Relaxed structures: Al4PAs2Sb

In Al4PAs2Sb, one P atom in 4 was replaced by Si, S or Se. All runs used one cell of 32 atoms, in which the atoms and the lattice relaxed.

Al4PAs2Sb (Pmm2), relaxed in rSCAN (VASP):
{"group": "Pmm2", "cell": {"a": 4.061, "b": 8.143, "c": 5.733}, "sites": [["Al", "1c", 0.5, 0, 0.7837], ["Al", "1d", 0.5, 0.5, 0.7295], ["Al", "2g", 0, 0.271, 0.2448], ["As", "2h", 0.5, 0.2627, 0.9994], ["P", "1b", 0, 0.5, 0.5001], ["Sb", "1a", 0, 0, 0.4984]]}

Si substituting for P in Al4PAs2Sb (Pmm2), 1 in 4, relaxed in PBEsol (VASP):
{"group": "Fmm2", "cell": {"a": 16.236, "b": 16.295, "c": 11.544}, "sites": [["Al", "8c", 0, 0.1135, 0.6304], ["Al", "8c", 0, 0.1137, 0.1278], ["Al", "8d", 0.1245, 0, 0.8863], ["Al", "8d", 0.127, 0, 0.385], ["Al", "16e", 0.125, 0.249, 0.3573], ["Al", "16e", 0.2491, 0.1143, 0.6266], ["As", "16e", 0.1255, 0.1192, 0.7524], ["As", "16e", 0.126, 0.1187, 0.2484], ["P", "4a", 0, 0, 0.9995], ["P", "8d", 0.2485, 0, 0.9993], ["Sb", "8b", 0.25, 0.25, 0.0015], ["Sb", "8c", 0, 0.2499, 0.5027], ["Si", "4a", 0, 0, 0.4961]]}

S substituting for P in Al4PAs2Sb (Pmm2), 1 in 4, spin-polarized, relaxed in PBEsol (VASP):
{"group": "Fmm2", "cell": {"a": 16.308, "b": 16.378, "c": 11.311}, "sites": [["Al", "8c", 0, 0.1244, 0.1132], ["Al", "8c", 0, 0.1303, 0.6157], ["Al", "8d", 0.1138, 0, 0.872], ["Al", "8d", 0.1165, 0, 0.3705], ["Al", "16e", 0.1138, 0.2493, 0.8716], ["Al", "16e", 0.2491, 0.1249, 0.1429], ["As", "16e", 0.1171, 0.1252, 0.2509], ["As", "16e", 0.1186, 0.1242, 0.749], ["P", "4a", 0, 0, 0.0011], ["P", "8c", 0, 0.2485, 0.0004], ["S", "4a", 0, 0, 0.5008], ["Sb", "8b", 0.25, 0.25, 0.4989], ["Sb", "8d", 0.2498, 0, 0.9996]]}

Se substituting for P in Al4PAs2Sb (Pmm2), 1 in 4, spin-polarized, relaxed in PBEsol (VASP):
{"group": "Fmm2", "cell": {"a": 16.343, "b": 16.398, "c": 11.377}, "sites": [["Al", "8c", 0, 0.1241, 0.1131], ["Al", "8c", 0, 0.1349, 0.6213], ["Al", "8d", 0.1137, 0, 0.8722], ["Al", "8d", 0.1211, 0, 0.3652], ["Al", "16e", 0.1141, 0.2497, 0.8722], ["Al", "16e", 0.2496, 0.1252, 0.1421], ["As", "16e", 0.1178, 0.126, 0.2492], ["As", "16e", 0.1194, 0.1248, 0.7507], ["P", "4a", 0, 0, 0.0008], ["P", "8c", 0, 0.2476, 0.9999], ["Sb", "8b", 0.25, 0.25, 0.4987], ["Sb", "8d", 0.2488, 0, 0], ["Se", "4a", 0, 0, 0.5017]]}

Se substituting for P in Al4PAs2Sb (Pmm2), 1 in 4, spin-polarized, relaxed in rSCAN (VASP):
{"group": "Fmm2", "cell": {"a": 16.342, "b": 16.391, "c": 11.391}, "sites": [["Al", "8c", 0, 0.1241, 0.1136], ["Al", "8c", 0, 0.1351, 0.6219], ["Al", "8d", 0.1138, 0, 0.8721], ["Al", "8d", 0.1212, 0, 0.365], ["Al", "16e", 0.1142, 0.2498, 0.8723], ["Al", "16e", 0.2497, 0.1252, 0.1417], ["As", "16e", 0.1181, 0.1259, 0.2492], ["As", "16e", 0.1194, 0.125, 0.7507], ["P", "4a", 0, 0, 0.0004], ["P", "8c", 0, 0.2477, 0.9998], ["Sb", "8b", 0.25, 0.25, 0.499], ["Sb", "8d", 0.2489, 0, 0], ["Se", "4a", 0, 0, 0.5011]]}
